Tetragonal PtZnSb3 from first principles

The starting structure is that of Nb3Au2 (I4/mmm), with Nb replaced by Sb and Au replaced by equal parts of Pt and Zn in one ordered arrangement.

PBE+D3(BJ): plane-wave DFT (our DFT code), gave the structure

Computing times, on virtual CPUs of a shared Intel Xeon (Granite Rapids) server
Method | k-points | One run
PBE+D3(BJ) (our DFT code) | 9×9×9 | 73 s on 1 CPU
r2SCAN+SOC (our DFT code) | 9×9×9 | 8.4 min on 1 CPU
One run is the wall time to compute the 5-atom cell from scratch, at fixed geometry with those k-points, plus any analysis of its bands, orbitals and charges, which differs between methods.

A machine-learned potential finds that this structure, once disturbed, distorts and gains at least 133 meV per atom. The density of states is a broadened average over interpolated bands, and can be 20% or more from the value at the Fermi level itself.

The crystal is tetragonal (I4mm). Its primitive cell in extended XYZ format, in Å:
5
Lattice="0 -3.5941 0 -3.5941 0 0 1.7971 -1.7971 -8.2628" pbc="T T T"
Zn -1.797 -1.797 -4.752
Sb 0 -3.594 -0.237
Sb -1.797 -1.797 -2.037
Sb 0 -3.594 -6.121
Pt 0 -3.594 -3.378

Method | Formation energy (eV/atom) | Volume per atom (Å³) | Density of states at E_F (states/eV per atom)
PBE+D3(BJ) | 0.024 | 21.35 | 0.51

It has no band gap in PBE+D3(BJ). Local-orbital LDA in the program SIESTA has no result, as its relaxation didn't settle in 14 steps. Local-orbital optB88-vdW in the program CP2K has no result, as its relaxation didn't settle in 14 steps.

In PBE+D3(BJ) it is unstable against its elements.